Relaxed structures: TaPd

In TaPd, every Pd atom was replaced by Co, Ag or Au. Each began in the structure of TaPd, and the atoms and the lattice relaxed within its symmetry.

TaPd (P4/mmm), relaxed in PBEsol (our DFT code):
{"group": "P4/mmm", "cell": {"a": 2.784, "c": 4.068}, "sites": [["Pd", "1d", 0.5, 0.5, 0.5], ["Ta", "1a", 0, 0, 0]]}

TaPd (P4/mmm), relaxed in LDA (GPAW):
{"group": "P4/mmm", "cell": {"a": 2.761, "c": 4.035}, "sites": [["Pd", "1d", 0.5, 0.5, 0.5], ["Ta", "1a", 0, 0, 0]]}

TaPd (P4/mmm), relaxed in OFR2 (VASP):
{"group": "P4/mmm", "cell": {"a": 2.786, "c": 4.079}, "sites": [["Pd", "1d", 0.5, 0.5, 0.5], ["Ta", "1a", 0, 0, 0]]}

TaPd (P4/mmm), relaxed in HSE12s (our DFT code):
{"group": "P4/mmm", "cell": {"a": 2.792, "c": 4.096}, "sites": [["Pd", "1d", 0.5, 0.5, 0.5], ["Ta", "1a", 0, 0, 0]]}

TaPd (P4/mmm), relaxed in HSE06 (our DFT code):
{"group": "P4/mmm", "cell": {"a": 2.795, "c": 4.099}, "sites": [["Pd", "1d", 0.5, 0.5, 0.5], ["Ta", "1a", 0, 0, 0]]}

TaCo (P4/mmm), relaxed in r2SCAN (our DFT code):
{"group": "P4/mmm", "cell": {"a": 2.783, "c": 3.573}, "sites": [["Co", "1d", 0.5, 0.5, 0.5], ["Ta", "1a", 0, 0, 0]]}

TaCo (P4/mmm), relaxed in PBEsol (our DFT code):
{"group": "P4/mmm", "cell": {"a": 2.778, "c": 3.539}, "sites": [["Co", "1d", 0.5, 0.5, 0.5], ["Ta", "1a", 0, 0, 0]]}

TaCo (P4/mmm), relaxed in LDA (GPAW):
{"group": "P4/mmm", "cell": {"a": 2.756, "c": 3.508}, "sites": [["Co", "1d", 0.5, 0.5, 0.5], ["Ta", "1a", 0, 0, 0]]}

TaCo (P4/mmm), relaxed in OFR2 (VASP):
{"group": "P4/mmm", "cell": {"a": 2.776, "c": 3.551}, "sites": [["Co", "1d", 0.5, 0.5, 0.5], ["Ta", "1a", 0, 0, 0]]}

TaCo (P4/mmm), relaxed in HSE12s (our DFT code) (doubtful: a missing or small moment may come from starting with too little spin, or none):
{"group": "P4/mmm", "cell": {"a": 2.8, "c": 3.533}, "sites": [["Co", "1d", 0.5, 0.5, 0.5], ["Ta", "1a", 0, 0, 0]]}

TaCo (P4/mmm), relaxed in HSE06 (our DFT code) (doubtful: a missing or small moment may come from starting with too little spin, or none):
{"group": "P4/mmm", "cell": {"a": 2.776, "c": 3.571}, "sites": [["Co", "1d", 0.5, 0.5, 0.5], ["Ta", "1a", 0, 0, 0]]}

TaAg (P4/mmm), relaxed in PBEsol (our DFT code):
{"group": "P4/mmm", "cell": {"a": 2.782, "c": 4.356}, "sites": [["Ag", "1d", 0.5, 0.5, 0.5], ["Ta", "1a", 0, 0, 0]]}

TaAg (P4/mmm), relaxed in LDA (GPAW):
{"group": "P4/mmm", "cell": {"a": 2.751, "c": 4.328}, "sites": [["Ag", "1d", 0.5, 0.5, 0.5], ["Ta", "1a", 0, 0, 0]]}

TaAg (P4/mmm), relaxed in OFR2 (VASP):
{"group": "P4/mmm", "cell": {"a": 2.787, "c": 4.364}, "sites": [["Ag", "1d", 0.5, 0.5, 0.5], ["Ta", "1a", 0, 0, 0]]}

TaAg (P4/mmm), relaxed in HSE12s (our DFT code):
{"group": "P4/mmm", "cell": {"a": 2.836, "c": 4.343}, "sites": [["Ag", "1d", 0.5, 0.5, 0.5], ["Ta", "1a", 0, 0, 0]]}

TaAg (P4/mmm), relaxed in HSE06 (our DFT code):
{"group": "P4/mmm", "cell": {"a": 2.838, "c": 4.328}, "sites": [["Ag", "1d", 0.5, 0.5, 0.5], ["Ta", "1a", 0, 0, 0]]}

TaAu (P4/mmm), relaxed in r2SCAN (our DFT code):
{"group": "P4/mmm", "cell": {"a": 2.896, "c": 4.129}, "sites": [["Au", "1d", 0.5, 0.5, 0.5], ["Ta", "1a", 0, 0, 0]]}

TaAu (P4/mmm), relaxed in LDA (GPAW):
{"group": "P4/mmm", "cell": {"a": 2.863, "c": 4.077}, "sites": [["Au", "1d", 0.5, 0.5, 0.5], ["Ta", "1a", 0, 0, 0]]}

TaAu (P4/mmm), relaxed in OFR2 (VASP):
{"group": "P4/mmm", "cell": {"a": 2.883, "c": 4.105}, "sites": [["Au", "1d", 0.5, 0.5, 0.5], ["Ta", "1a", 0, 0, 0]]}

TaAu (P4/mmm), relaxed in HSE12s (our DFT code):
{"group": "P4/mmm", "cell": {"a": 2.88, "c": 4.173}, "sites": [["Au", "1d", 0.5, 0.5, 0.5], ["Ta", "1a", 0, 0, 0]]}

TaAu (P4/mmm), relaxed in HSE06 (our DFT code):
{"group": "P4/mmm", "cell": {"a": 2.881, "c": 4.169}, "sites": [["Au", "1d", 0.5, 0.5, 0.5], ["Ta", "1a", 0, 0, 0]]}

TaCo (P4/mmm), held on the lattice of TaPd, spin-polarized, relaxed in r2SCAN (our DFT code):
{"group": "P4/mmm", "cell": {"a": 2.798, "c": 4.099}, "sites": [["Co", "1d", 0.5, 0.5, 0.5], ["Ta", "1a", 0, 0, 0]]}

TaCo (P4/mmm), held on the lattice of TaPd, spin-polarized, relaxed in PBEsol (our DFT code):
{"group": "P4/mmm", "cell": {"a": 2.784, "c": 4.068}, "sites": [["Co", "1d", 0.5, 0.5, 0.5], ["Ta", "1a", 0, 0, 0]]}

TaCo (P4/mmm), held on the lattice of TaPd, spin-polarized, relaxed in LDA (GPAW):
{"group": "P4/mmm", "cell": {"a": 2.761, "c": 4.035}, "sites": [["Co", "1d", 0.5, 0.5, 0.5], ["Ta", "1a", 0, 0, 0]]}

TaCo (P4/mmm), held on the lattice of TaPd, spin-polarized, relaxed in OFR2 (VASP):
{"group": "P4/mmm", "cell": {"a": 2.786, "c": 4.079}, "sites": [["Co", "1d", 0.5, 0.5, 0.5], ["Ta", "1a", 0, 0, 0]]}

TaCo (P4/mmm), held on the lattice of TaPd, spin-polarized, relaxed in HSE12s (our DFT code):
{"group": "P4/mmm", "cell": {"a": 2.792, "c": 4.096}, "sites": [["Co", "1d", 0.5, 0.5, 0.5], ["Ta", "1a", 0, 0, 0]]}

TaCo (P4/mmm), held on the lattice of TaPd, spin-polarized, relaxed in HSE06 (our DFT code):
{"group": "P4/mmm", "cell": {"a": 2.795, "c": 4.099}, "sites": [["Co", "1d", 0.5, 0.5, 0.5], ["Ta", "1a", 0, 0, 0]]}
